Relaxed structures: SrFCl

In SrFCl, one Sr atom in 8 was replaced by K, La or Pb. All runs used one cell of 24 atoms, in which the atoms and the lattice relaxed.

K substituting for Sr in SrFCl (P4/nmm), 1 in 8, spin-polarized, relaxed in PBE (Quantum ESPRESSO):
{"group": "I4mm", "cell": {"a": 8.42, "c": 14.178}, "sites": [["Cl", "2a", 0, 0, 0.4227], ["Cl", "2a", 0, 0, 0.9241], ["Cl", "4b", 0, 0.5, 0.4347], ["Cl", "8c", 0.2401, 0.2401, 0.068], ["F", "8d", 0, 0.2483, 0.2499], ["F", "8d", 0, 0.2657, 0.7557], ["K", "2a", 0, 0, 0.6469], ["Sr", "2a", 0, 0, 0.1516], ["Sr", "4b", 0, 0.5, 0.1529], ["Sr", "8c", 0.2492, 0.2492, 0.8462]]}

La substituting for Sr in SrFCl (P4/nmm), 1 in 8, spin-polarized, relaxed in PBE (Quantum ESPRESSO):
{"group": "I4mm", "cell": {"a": 8.263, "c": 14.242}, "sites": [["Cl", "2a", 0, 0, 0.4294], ["Cl", "2a", 0, 0, 0.9304], ["Cl", "4b", 0, 0.5, 0.4278], ["Cl", "8c", 0.2497, 0.2497, 0.5727], ["F", "8d", 0, 0.2434, 0.7499], ["F", "8d", 0, 0.2514, 0.2514], ["La", "2a", 0, 0, 0.6415], ["Sr", "2a", 0, 0, 0.1498], ["Sr", "4b", 0, 0.5, 0.1456], ["Sr", "8c", 0.2497, 0.2497, 0.8515]]}

Pb substituting for Sr in SrFCl (P4/nmm), 1 in 8, relaxed in PBE (Quantum ESPRESSO):
{"group": "I4mm", "cell": {"a": 8.328, "c": 14.173}, "sites": [["Cl", "2a", 0, 0, 0.4251], ["Cl", "2a", 0, 0, 0.9287], ["Cl", "4b", 0, 0.5, 0.4285], ["Cl", "8c", 0.2493, 0.2493, 0.0718], ["F", "8d", 0, 0.2505, 0.2498], ["F", "8d", 0, 0.2515, 0.7513], ["Pb", "2a", 0, 0, 0.6468], ["Sr", "2a", 0, 0, 0.1507], ["Sr", "4b", 0, 0.5, 0.1497], ["Sr", "8c", 0.25, 0.25, 0.8502]]}

Pb substituting for Sr in SrFCl (P4/nmm), 1 in 8, relaxed in r2SCAN+D3(BJ) (GPAW):
{"group": "I4mm", "cell": {"a": 8.206, "c": 13.957}, "sites": [["Cl", "2a", 0, 0, 0.4245], ["Cl", "2a", 0, 0, 0.9273], ["Cl", "4b", 0, 0.5, 0.4276], ["Cl", "8c", 0.2484, 0.2484, 0.0722], ["F", "8d", 0, 0.2502, 0.7508], ["F", "8d", 0, 0.2512, 0.2499], ["Pb", "2a", 0, 0, 0.6496], ["Sr", "2a", 0, 0, 0.1501], ["Sr", "4b", 0, 0.5, 0.1486], ["Sr", "8c", 0.2495, 0.2495, 0.3512]]}
